Relaxed structures: MgSc3Ni8

In MgSc3Ni8, one Ni atom in 24 (site 1 of 4) was replaced by Co, Cu or Pd. All runs used one cell of 36 atoms, in which the atoms and the lattice relaxed.

MgSc3Ni8 (Cm), relaxed in r2SCAN:
{"group": "Cm", "cell": {"a": 8.348, "b": 4.819, "c": 8.36, "beta": 109.44}, "sites": [["Mg", "2a", 0.1292, 0.5, 0.8876], ["Ni", "2a", 0.066, 0.5, 0.1973], ["Ni", "2a", 0.0663, 0, 0.6958], ["Ni", "2a", 0.3152, 0, 0.9456], ["Ni", "2a", 0.3153, 0.5, 0.4461], ["Ni", "4b", 0.3148, 0.2485, 0.6959], ["Ni", "4b", 0.3157, 0.2503, 0.1973], ["Sc", "2a", 0.0063, 0.5, 0.5192], ["Sc", "2a", 0.1268, 0, 0.3804], ["Sc", "2a", 0.5, 0.5, 0.9998]]}

MgSc3Ni8 (Cm), relaxed in PBEsol:
{"group": "Cm", "cell": {"a": 8.31, "b": 4.797, "c": 8.32, "beta": 109.45}, "sites": [["Mg", "2a", 0.1291, 0.5, 0.8873], ["Ni", "2a", 0.066, 0.5, 0.1976], ["Ni", "2a", 0.0661, 0, 0.6956], ["Ni", "2a", 0.3153, 0.5, 0.4461], ["Ni", "2a", 0.3153, 0, 0.9459], ["Ni", "4b", 0.3147, 0.2486, 0.6956], ["Ni", "4b", 0.3159, 0.2502, 0.1976], ["Sc", "2a", 0.0001, 0, 0.0003], ["Sc", "2a", 0.0061, 0.5, 0.5185], ["Sc", "2a", 0.1269, 0, 0.3807]]}

MgSc3Ni8 (Cm), relaxed in HSE06:
{"group": "Cm", "cell": {"a": 8.356, "b": 4.824, "c": 8.384, "beta": 109.38}, "sites": [["Mg", "2a", 0.1297, 0.5, 0.8887], ["Ni", "2a", 0.0659, 0.5, 0.198], ["Ni", "2a", 0.0665, 0, 0.695], ["Ni", "2a", 0.3151, 0.5, 0.4458], ["Ni", "2a", 0.3153, 0, 0.9458], ["Ni", "4b", 0.3145, 0.248, 0.6953], ["Ni", "4b", 0.316, 0.2499, 0.198], ["Sc", "2a", 0.0072, 0.5, 0.5223], ["Sc", "2a", 0.1263, 0, 0.3793], ["Sc", "2a", 0.4991, 0.5, 0.9969]]}

Co substituting for Ni (site 1 of 4) in MgSc3Ni8 (Cm), 1 in 24, spin-polarized, relaxed in r2SCAN:
36
Lattice="-7.2449 -4.1829 0.0003 7.2454 -4.1837 -0.0001 2.4147 1.3942 7.8668" pbc="T T T"
Sc -2.382 -4.202 0.006
Sc 2.416 -4.146 0.006
Co -4.829 -2.788 0.404
Ni -0.001 -2.788 0.43
Ni 4.83 -2.79 0.43
Mg 0.008 -5.583 0.882
Mg -2.422 -1.398 0.888
Mg 2.414 -1.386 0.882
Ni -2.413 -5.585 2.393
Ni 2.415 -5.58 2.376
Ni -6.038 -3.486 2.37
Ni -3.625 -3.485 2.376
Ni -1.198 -3.482 2.399
Ni 1.202 -3.481 2.393
Ni 3.631 -3.48 2.399
Ni 6.028 -3.484 2.397
Ni -0.002 -1.404 2.397
Sc 0 -5.577 3.781
Sc -2.415 -1.395 3.793
Sc 2.416 -1.395 3.781
Ni -2.416 -4.184 4.357
Ni 2.414 -4.184 4.357
Ni 0.001 0.001 4.358
Sc -4.831 -2.789 4.865
Sc 0 -2.788 4.879
Sc 4.831 -2.79 4.879
Ni -1.207 -4.876 6.312
Ni 1.21 -4.884 6.31
Ni 3.616 -4.878 6.334
Ni -2.416 -2.796 6.335
Ni 2.419 -2.791 6.312
Ni 7.242 -2.79 6.311
Ni -1.2 -0.693 6.338
Ni 1.206 -0.7 6.311
Ni 3.621 -0.694 6.31
Sc 2.382 1.375 7.866

Co substituting for Ni (site 1 of 4) in MgSc3Ni8 (Cm), 1 in 24, spin-polarized, relaxed in PBEsol:
36
Lattice="-7.1921 -4.1524 -0.0007 7.1921 -4.1523 0.0004 2.398 1.3845 7.8468" pbc="T T T"
Sc -2.392 -4.155 0.003
Sc 2.398 -4.146 0.004
Co -4.795 -2.768 0.42
Ni -0.001 -2.767 0.425
Ni 4.796 -2.77 0.426
Mg 0.006 -5.54 0.882
Mg -2.402 -1.387 0.884
Mg 2.397 -1.377 0.882
Ni -2.397 -5.543 2.389
Ni 2.398 -5.544 2.371
Ni -5.988 -3.457 2.368
Ni -3.602 -3.456 2.371
Ni -1.191 -3.457 2.391
Ni 1.193 -3.457 2.39
Ni 3.602 -3.455 2.391
Ni 5.987 -3.457 2.391
Ni 0 -1.392 2.391
Sc 0.002 -5.537 3.775
Sc -2.4 -1.386 3.778
Sc 2.398 -1.382 3.775
Ni -2.398 -4.151 4.345
Ni 2.398 -4.154 4.346
Ni 0 0 4.345
Sc -4.79 -2.766 4.853
Sc -0.004 -2.765 4.863
Sc 4.795 -2.773 4.864
Ni -1.2 -4.843 6.295
Ni 1.199 -4.843 6.293
Ni 3.596 -4.844 6.314
Ni -2.397 -2.768 6.314
Ni 2.398 -2.771 6.295
Ni 7.193 -2.769 6.294
Ni -1.196 -0.691 6.316
Ni 1.199 -0.691 6.293
Ni 3.598 -0.692 6.294
Sc 2.393 1.381 7.845

Co substituting for Ni (site 1 of 4) in MgSc3Ni8 (Cm), 1 in 24, spin-polarized, relaxed in HSE06 (doubtful):
36
Lattice="-7.32 -4.2262 -0.005 7.3138 -4.2156 0.0025 2.444 1.4111 7.8972" pbc="T T T"
Sc -2.376 -4.262 0.033
Sc 2.435 -4.143 0.036
Sc -0.082 -0.047 0.021
Co -4.878 -2.816 0.376
Ni -0.009 -2.815 0.443
Ni 4.872 -2.816 0.445
Mg 0.018 -5.641 0.856
Mg -2.456 -1.418 0.857
Mg 2.437 -1.38 0.859
Ni -2.441 -5.642 2.401
Ni 2.446 -5.634 2.396
Ni -6.094 -3.519 2.38
Ni -3.662 -3.507 2.394
Ni -1.202 -3.506 2.425
Ni 1.207 -3.509 2.404
Ni 3.677 -3.504 2.427
Ni 6.073 -3.504 2.422
Ni -0.004 -1.43 2.42
Sc -0.001 -5.62 3.767
Sc -2.439 -1.408 3.766
Sc 2.446 -1.406 3.77
Ni -2.447 -4.232 4.367
Ni 2.425 -4.219 4.369
Ni 0.018 0.01 4.362
Sc -4.871 -2.812 4.916
Sc -0.005 -2.811 4.947
Sc 4.877 -2.814 4.95
Ni -1.209 -4.922 6.314
Ni 1.218 -4.933 6.315
Ni 2.447 -2.801 6.317
Ni 7.319 -2.799 6.321
Ni -1.213 -0.7 6.343
Ni 1.229 -0.703 6.318
Ni 3.651 -0.694 6.318
Ni 3.65 -4.919 6.356
Ni -2.441 -2.822 6.353

Cu substituting for Ni (site 1 of 4) in MgSc3Ni8 (Cm), 1 in 24, relaxed in r2SCAN:
36
Lattice="-7.2461 -4.1836 0.0003 7.246 -4.1832 -0.0002 2.4151 1.3944 7.8756" pbc="T T T"
Cu -4.83 -2.789 0.428
Ni 0 -2.79 0.429
Ni 4.829 -2.788 0.428
Mg -0.001 -5.577 0.889
Mg -2.414 -1.394 0.888
Mg 2.415 -1.396 0.889
Ni -2.414 -5.586 2.394
Ni 2.415 -5.581 2.41
Ni -6.036 -3.485 2.409
Ni -3.626 -3.485 2.41
Ni -1.2 -3.483 2.395
Ni 1.201 -3.481 2.394
Ni 3.63 -3.481 2.395
Ni 6.029 -3.483 2.394
Ni -0.002 -1.404 2.394
Sc -0.001 -5.577 3.791
Sc -2.415 -1.394 3.788
Sc 2.416 -1.396 3.791
Ni -2.413 -4.188 4.364
Ni 2.413 -4.179 4.364
Ni -0.001 -0.001 4.364
Sc -4.835 -2.791 4.885
Sc 0.002 -2.79 4.875
Sc 4.831 -2.786 4.875
Ni -1.207 -4.878 6.322
Ni 1.21 -4.882 6.322
Ni 3.618 -4.877 6.309
Ni -2.415 -2.795 6.309
Ni 2.418 -2.79 6.322
Ni 7.243 -2.79 6.322
Ni -1.202 -0.694 6.31
Ni 1.205 -0.699 6.323
Ni 3.623 -0.695 6.322
Sc 0.024 -2.803 7.868
Sc 4.831 -2.761 7.868
Sc 2.391 1.381 7.871

Cu substituting for Ni (site 1 of 4) in MgSc3Ni8 (Cm), 1 in 24, relaxed in PBEsol:
36
Lattice="-7.2123 -4.164 -0.0002 7.212 -4.1635 0.0001 2.4043 1.3881 7.8395" pbc="T T T"
Cu -4.808 -2.776 0.425
Ni 0 -2.777 0.425
Ni 4.807 -2.775 0.425
Mg -0.001 -5.551 0.887
Mg -2.403 -1.387 0.886
Mg 2.404 -1.389 0.887
Ni -2.402 -5.559 2.384
Ni 2.403 -5.554 2.4
Ni -6.008 -3.469 2.399
Ni -3.608 -3.469 2.4
Ni -1.195 -3.467 2.386
Ni 1.196 -3.464 2.384
Ni 3.612 -3.465 2.386
Ni 6.002 -3.467 2.386
Ni -0.002 -1.396 2.385
Sc -0.001 -5.551 3.778
Sc -2.403 -1.388 3.776
Sc 2.405 -1.389 3.778
Ni -2.401 -4.168 4.343
Ni 2.402 -4.159 4.343
Ni -0.001 -0.001 4.343
Sc -4.811 -2.778 4.86
Sc 0.003 -2.777 4.851
Sc 4.809 -2.773 4.851
Ni -1.201 -4.855 6.291
Ni 1.204 -4.859 6.291
Ni 3.602 -4.854 6.279
Ni -2.403 -2.781 6.279
Ni 2.407 -2.776 6.291
Ni 7.21 -2.776 6.291
Ni -1.197 -0.691 6.28
Ni 1.201 -0.696 6.291
Ni 3.606 -0.692 6.291
Sc 0.024 -2.789 7.828
Sc 4.809 -2.748 7.828
Sc 2.381 1.375 7.831

Cu substituting for Ni (site 1 of 4) in MgSc3Ni8 (Cm), 1 in 24, relaxed in HSE06:
36
Lattice="-7.2594 -4.1912 0.0016 7.2595 -4.1914 -0.0008 2.4185 1.3963 7.8975" pbc="T T T"
Sc -2.38 -4.213 0.016
Sc 2.421 -4.146 0.015
Sc -0.038 -0.022 0.019
Cu -4.839 -2.794 0.428
Ni 0 -2.795 0.429
Ni 4.839 -2.794 0.428
Mg 0.004 -5.59 0.884
Mg -2.423 -1.399 0.884
Mg 2.421 -1.393 0.884
Ni -2.417 -5.599 2.405
Ni 2.42 -5.592 2.419
Ni -6.047 -3.491 2.419
Ni -3.633 -3.491 2.42
Ni -1.198 -3.488 2.41
Ni 1.202 -3.485 2.404
Ni 3.64 -3.485 2.409
Ni 6.038 -3.489 2.406
Ni -0.003 -1.409 2.407
Sc -0.002 -5.588 3.778
Sc -2.421 -1.398 3.776
Sc 2.419 -1.399 3.777
Ni -2.417 -4.199 4.38
Ni 2.415 -4.185 4.379
Ni -0.003 -0.002 4.379
Sc -4.845 -2.797 4.908
Sc 0.001 -2.795 4.896
Sc 4.84 -2.793 4.895
Ni -1.209 -4.887 6.337
Ni 1.209 -4.894 6.335
Ni 3.625 -4.888 6.322
Ni -2.421 -2.8 6.323
Ni 2.423 -2.795 6.336
Ni 7.254 -2.794 6.334
Ni -1.206 -0.697 6.325
Ni 1.208 -0.703 6.335
Ni 3.625 -0.697 6.334

Pd substituting for Ni (site 1 of 4) in MgSc3Ni8 (Cm), 1 in 24, relaxed in r2SCAN:
36
Lattice="-7.2392 -4.1796 0.0026 7.2391 -4.1793 -0.0013 2.411 1.392 7.9579" pbc="T T T"
Pd -4.826 -2.786 0.435
Ni -0.004 -2.78 0.434
Ni 4.829 -2.792 0.432
Mg -0.006 -5.568 0.911
Mg -2.408 -1.39 0.905
Mg 2.414 -1.401 0.909
Ni -2.411 -5.586 2.41
Ni -1.199 -3.483 2.419
Ni 1.196 -3.474 2.409
Ni 3.624 -3.476 2.418
Ni 6.025 -3.481 2.418
Ni -0.003 -1.401 2.419
Ni 2.411 -5.567 2.506
Ni -6.034 -3.484 2.5
Ni -3.616 -3.488 2.507
Sc -0.005 -5.572 3.835
Sc -2.411 -1.392 3.821
Sc 2.411 -1.398 3.834
Ni -2.39 -4.223 4.409
Ni 2.386 -4.138 4.408
Ni -0.002 -0.001 4.408
Sc -4.829 -2.788 4.942
Sc 0.001 -2.789 4.924
Sc 4.824 -2.784 4.923
Ni 3.606 -4.867 6.303
Ni -2.412 -2.802 6.305
Ni -1.2 -0.693 6.311
Ni -1.207 -4.88 6.399
Ni 1.205 -4.872 6.391
Ni 2.409 -2.784 6.398
Ni 7.238 -2.79 6.386
Ni 1.203 -0.695 6.388
Ni 3.622 -0.699 6.389
Sc 0.023 -2.803 7.948
Sc 4.823 -2.758 7.946
Sc 2.387 1.378 7.952

Pd substituting for Ni (site 1 of 4) in MgSc3Ni8 (Cm), 1 in 24, relaxed in PBEsol:
36
Lattice="-7.2063 -4.1606 0.0021 7.206 -4.16 -0.0011 2.4003 1.3858 7.9182" pbc="T T T"
Pd -4.804 -2.773 0.432
Ni -0.004 -2.767 0.429
Ni 4.808 -2.78 0.428
Mg -0.005 -5.543 0.908
Mg -2.398 -1.384 0.902
Mg 2.403 -1.393 0.907
Ni -2.399 -5.56 2.399
Ni -1.193 -3.468 2.409
Ni 1.192 -3.458 2.398
Ni 3.606 -3.46 2.408
Ni 5.997 -3.466 2.409
Ni -0.003 -1.394 2.41
Ni 2.4 -5.541 2.493
Ni -6.007 -3.468 2.486
Ni -3.599 -3.472 2.494
Sc -0.003 -5.547 3.82
Sc -2.401 -1.386 3.806
Sc 2.4 -1.389 3.819
Ni -2.378 -4.206 4.387
Ni 2.375 -4.116 4.386
Ni -0.002 -0.001 4.386
Sc -4.805 -2.774 4.915
Sc -0.001 -2.775 4.898
Sc 4.802 -2.773 4.896
Ni 3.591 -4.845 6.272
Ni -2.401 -2.788 6.273
Ni -1.195 -0.69 6.281
Ni -1.201 -4.859 6.366
Ni 1.199 -4.85 6.356
Ni 2.398 -2.771 6.365
Ni 7.206 -2.776 6.352
Ni 1.199 -0.692 6.353
Ni 3.605 -0.696 6.355
Sc 0.021 -2.789 7.905
Sc 4.801 -2.747 7.904
Sc 2.378 1.373 7.91

Pd substituting for Ni (site 1 of 4) in MgSc3Ni8 (Cm), 1 in 24, relaxed in HSE06:
36
Lattice="-7.2453 -4.1831 0.0052 7.2449 -4.1824 -0.0026 2.4108 1.3919 7.9859" pbc="T T T"
Sc -2.384 -4.201 0.014
Sc 2.414 -4.146 0.011
Sc -0.031 -0.018 0.016
Pd -4.83 -2.789 0.435
Ni -0.007 -2.777 0.434
Ni 4.836 -2.8 0.432
Mg -0.001 -5.575 0.907
Mg -2.415 -1.394 0.905
Mg 2.417 -1.396 0.905
Ni -2.413 -5.593 2.416
Ni -1.198 -3.484 2.435
Ni 1.195 -3.476 2.413
Ni 3.629 -3.478 2.432
Ni 6.028 -3.483 2.432
Ni -0.003 -1.404 2.434
Ni 2.413 -5.576 2.526
Ni -6.034 -3.484 2.516
Ni -3.623 -3.488 2.529
Sc -0.007 -5.578 3.823
Sc -2.414 -1.393 3.817
Sc 2.411 -1.4 3.821
Ni -2.385 -4.244 4.428
Ni 2.377 -4.126 4.425
Ni -0.003 -0.002 4.425
Sc -4.833 -2.791 4.967
Sc -0.001 -2.793 4.954
Sc 4.826 -2.787 4.951
Ni 3.611 -4.874 6.313
Ni -2.416 -2.801 6.316
Ni -1.207 -0.697 6.327
Ni -1.209 -4.887 6.428
Ni 1.203 -4.879 6.409
Ni 2.409 -2.786 6.425
Ni 7.242 -2.792 6.402
Ni 1.203 -0.698 6.405
Ni 3.621 -0.701 6.407
